Relaxed structures: Ga4TeSe2S

One point defect at a time was put into Ga4TeSe2S: Te-on-S antisite; Ga vacancy (site 2 of 4); Se vacancy (site 1 of 2). The perfect cell has 32 atoms. Its lattice was held, and the atoms relaxed.

A neutral Te-on-S antisite in Ga4TeSe2S (P3m1), 32-atom cell, relaxed in PBE+D3(BJ) (GPAW):
{"group": "P3m1", "cell": {"a": 7.632, "c": 15.993}, "sites": [["Ga", "1a", 0, 0, 0.1673], ["Ga", "1a", 0, 0, 0.3196], ["Ga", "1b", "1/3", "2/3", 0.6759], ["Ga", "1b", "1/3", "2/3", 0.8294], ["Ga", "3d", 0.0014, 0.5007, 0.166], ["Ga", "3d", 0.0035, 0.5018, 0.318], ["Ga", "3d", 0.3378, 0.1689, 0.8295], ["Ga", "3d", 0.3467, 0.1734, 0.6769], ["S", "3d", 0.5002, 0.0004, 0.6127], ["Se", "1a", 0, 0, 0.8986], ["Se", "1b", "1/3", "2/3", 0.0924], ["Se", "3d", 0.0013, 0.5007, 0.9028], ["Se", "3d", 0.3329, 0.1664, 0.094], ["Te", "1a", 0, 0, 0.5941], ["Te", "1b", "1/3", "2/3", 0.4082], ["Te", "3d", 0.3364, 0.1682, 0.4049]]}

A neutral Ga vacancy (site 2 of 4) in Ga4TeSe2S (P3m1), 32-atom cell, spin-polarized, relaxed in PBE+D3(BJ) (GPAW):
31
Lattice="3.8159 -6.6093 0 -7.6318 0 0 0 0 -15.9931" pbc="T T T"
Se -1.918 -5.544 -14.393
Se 1.892 -5.544 -14.393
Se -3.829 -2.21 -14.402
Se -0.013 -2.226 -14.401
Ga -3.829 -4.425 -13.258
Ga -0.013 -4.427 -13.238
Ga -5.743 -1.132 -13.222
Ga -1.914 -1.132 -13.222
Ga -3.829 -4.408 -10.806
Ga -0.013 -4.405 -10.784
Ga -5.745 -1.115 -10.764
Ga -1.913 -1.115 -10.764
S -1.925 -5.503 -9.798
S 1.899 -5.503 -9.798
S -3.829 -2.22 -9.79
S -0.013 -2.223 -9.746
Te -3.829 -4.311 -6.568
Te -5.52 -0.755 -6.639
Te -2.138 -0.755 -6.639
Te -0.013 -3.339 -5.355
Ga -3.829 -2.118 -5.172
Ga -1.879 -5.297 -5.082
Ga 1.853 -5.297 -5.082
Ga -0.013 -2.636 -2.763
Ga -3.829 -2.389 -2.754
Ga -1.996 -5.687 -2.68
Ga 1.97 -5.687 -2.68
Se -5.821 -1.362 -1.66
Se -1.837 -1.362 -1.66
Se -0.013 -4.732 -1.458
Se -3.829 -4.522 -1.45

A neutral Se vacancy (site 1 of 2) in Ga4TeSe2S (P3m1), 32-atom cell, relaxed in PBE+D3(BJ) (GPAW):
{"group": "P3m1", "cell": {"a": 7.632, "c": 15.993}, "sites": [["Ga", "1a", 0, 0, 0.1679], ["Ga", "1a", 0, 0, 0.3204], ["Ga", "1b", "1/3", "2/3", 0.6766], ["Ga", "1b", "1/3", "2/3", 0.8299], ["Ga", "3d", 0.3069, 0.1535, 0.8293], ["Ga", "3d", 0.3281, 0.164, 0.6733], ["Ga", "3d", 0.5001, 0.0002, 0.3191], ["Ga", "3d", 0.5001, 0.0002, 0.1662], ["S", "1a", 0, 0, 0.6066], ["S", "3d", 0.001, 0.5005, 0.6134], ["Se", "1b", "1/3", "2/3", 0.0936], ["Se", "3d", 0.3315, 0.1657, 0.0933], ["Se", "3d", 0.5015, 0.0031, 0.8984], ["Te", "1b", "1/3", "2/3", 0.4068], ["Te", "3d", 0.3344, 0.1672, 0.4072]]}
